Crystal record: Li2NaAuO (P4/mmm)

Li2NaAuO was built from K2NaAuO (P4/mmm) by replacing K by Li.

How was it computed?
HSE06: hybrid DFT (VASP), gave the structure
r2SCAN: meta-GGA DFT (VASP), relaxed for itself

Computing times, on virtual CPUs of a shared Intel Xeon server
Method | k-points | One run
HSE06 (VASP) | 4×4×4 | 5.5 min on 2 CPUs
r2SCAN (VASP) | 5×5×6 | 35 s on 1 CPU
SCAN0 (VASP) | 3×3×4 | 2.4 min on 1 CPU
One run is the wall time to compute the 5-atom cell from scratch, at fixed geometry with those k-points, plus any analysis of its bands, orbitals and charges, which differs between methods. Semilocal runs correct the energies, forces and stresses of HSE06 (VASP) for a coarse k-mesh, and a single run's time leaves them out.

The cell's proportions changed by 37% as it relaxed. A mobility here is the drift mobility that phonons alone allow, with no impurities, defects or alloy disorder; a Hall mobility can be 0.6 to 2 times that. It is from the Boltzmann equation at its own method's geometry, with bands fitted to a separate HSE06 run and spin–orbit coupling added. The phonons and couplings are PBEsol's, as the program for them takes no meta-GGA. The phonons are adjusted to match the speeds of sound and zone-centre vibrations of that method, and PBEsol's permittivity is lowered by a rule tuned to measured ones. In tests with r2SCAN the mobility was 0.7 to 1.2 times the highest measured one for the purest crystals (Si, Ge, GaAs and InP). Across 33 crystals this ratio was typically 1.3, as it was with PBEsol, and between 0.8 and 5 in four cases out of five. A change of under about 10% can be numerical. The HSE06 k-mesh is coarse, which can put its gap about 0.05 eV off. A review of the runs doubts the band gap from SCAN0 (VASP), as the k-points may have missed a band edge, or a crossing of bands.

What does the calculation predict?
Method | Band gap (eV) | Formation energy (eV/atom) | Volume per atom (Å³) | Electron mobility at 300 K (mean over directions), in cm²/(V s)
HSE06 | 1.63 | −1.026 | 14.73 | n/a
r2SCAN | 1.58 | −1.161 | 14.41 | 161

In HSE06 the conduction edge is mainly Au p and Li s. SCAN0 typically makes a semiconductor's gap 0.7 eV too wide. The hybrid SCAN0 in the program VASP disagrees on the band gap, giving 2.93 eV. SOGGA11 typically makes a semiconductor's gap 1.0 eV too narrow. SOGGA11 in the program VASP disagrees on the band gap, giving 0.71 eV.

What is known of its stability?
At 0 K, PBEsol in the program Quantum ESPRESSO finds no imaginary vibration at the zone centre, though SOGGA11 in the program VASP finds it unstable, with imaginary vibration at the zone centre (down to 32i cm⁻¹).

Where are the atoms?
{"space_group": "P4/mmm (No. 123)", "abc_angstrom": [3.98, 3.98, 4.649], "angles": [90, 90, 90], "sites": [["O", "1b", 0, 0, 0.5], ["Na", "1a", 0, 0, 0], ["Li", "2e", 0, 0.5, 0.5], ["Au", "1c", 0.5, 0.5, 0]]}